Computed properties of In2CO3 (P63/mcm)

This crystal was modelled from Tl2CO3 (P63/mcm; itself made from Li2CO3 by substitution) by replacing Tl by In.

r2SCAN: meta-GGA DFT (VASP), gave the structure
MACE-MPA-0: machine-learned potential, relaxed for itself

Computing times, on virtual CPUs of a shared server
Method | k-points | One run
r2SCAN (VASP) | 6×6×4 | not given
r2SCAN (GPAW) | 6×6×4 | 12 min on 6 CPUs
rSCAN (VASP) | 6×6×4 | not given
MACE-MPA-0 | n/a | under 1 s on 1 CPU
One run is the wall time to compute the 12-atom cell from scratch, at fixed geometry with those k-points, plus any analysis of its bands, orbitals and charges, which differs between methods.

A machine-learned potential finds that this structure, once disturbed, distorts and gains at least 103 meV per atom. The density of states is a broadened average over interpolated bands, and can be 20% or more from the value at the Fermi level itself. The formation energy's elemental references include diamond-cubic C.

data_In2CO3
_symmetry_space_group_name_H-M 'P63/mcm'
_symmetry_Int_Tables_number 193
_cell_length_a 5.376
_cell_length_b 5.376
_cell_length_c 7.579
_cell_angle_alpha 90
_cell_angle_beta 90
_cell_angle_gamma 120
loop_
_atom_site_label
_atom_site_fract_x
_atom_site_fract_y
_atom_site_fract_z
C1 0 0 0.25
O1 0 0.2412 0.25
In1 0.3333 0.6667 0

At 0 K, MACE-MPA-0 finds it unstable, with imaginary vibration at the zone centre (down to 126i cm⁻¹).

Property | Method and value
Formation energy (eV/atom) | r2SCAN gives −1.053, MACE-MPA-0 gives −1.102
Volume per atom (Å³) | r2SCAN gives 15.81, MACE-MPA-0 gives 16.57
Density of states within 0.4 eV of E_F (states/eV per atom) | r2SCAN gives 0.08

It has no band gap in r2SCAN, and the states at the Fermi level are mainly In p and In s.